Relaxed structures: ZrTe

Superlattices of ZrTe and ZrSe were built with (010) interfaces. Each has n planes of Te and then n of Se, and n was varied. Each stands free: its atoms and lattice relaxed, so the two kinds of layer share one in-plane lattice. The two pure crystals are given unstrained, in the same structure.

Zr2TeSe (Pmc21), 1 + 1 superlattice, relaxed in r2SCAN (VASP):
{"group": "Pmc2_1", "cell": {"a": 3.692, "b": 6.857, "c": 7.243}, "sites": [["Se", "2a", 0, 0.1664, 0.7814], ["Te", "2b", 0.5, 0.3244, 0.2087], ["Zr", "2a", 0, 0.4333, 0.5003], ["Zr", "2b", 0.5, 0.0547, 0.5096]]}

Zr2TeSe (Pmc21), 1 + 1 superlattice, relaxed in PBEsol (GPAW):
{"group": "Pmc2_1", "cell": {"a": 3.619, "b": 6.757, "c": 7.153}, "sites": [["Se", "2a", 0, 0.1722, 0.7824], ["Te", "2b", 0.5, 0.321, 0.2092], ["Zr", "2a", 0, 0.4387, 0.4977], ["Zr", "2b", 0.5, 0.0531, 0.5107]]}

Zr2TeSe (P21/c), 2 + 2 superlattice, relaxed in PBEsol (GPAW):
{"group": "P2_1/c", "cell": {"a": 7.309, "b": 6.643, "c": 7.164, "beta": 90.02}, "sites": [["Se", "4e", 0.3787, 0.0713, 0.7177], ["Te", "4e", 0.1241, 0.5805, 0.7861], ["Zr", "4e", 0.1473, 0.1975, 0.9902], ["Zr", "4e", 0.3916, 0.6987, 0.5056]]}

ZrSe (Cmcm), relaxed in r2SCAN (VASP):
{"group": "Cmcm", "cell": {"a": 3.521, "b": 6.109, "c": 7.43}, "sites": [["Se", "4c", 0, 0.3331, 0.25], ["Zr", "4a", 0, 0, 0]]}
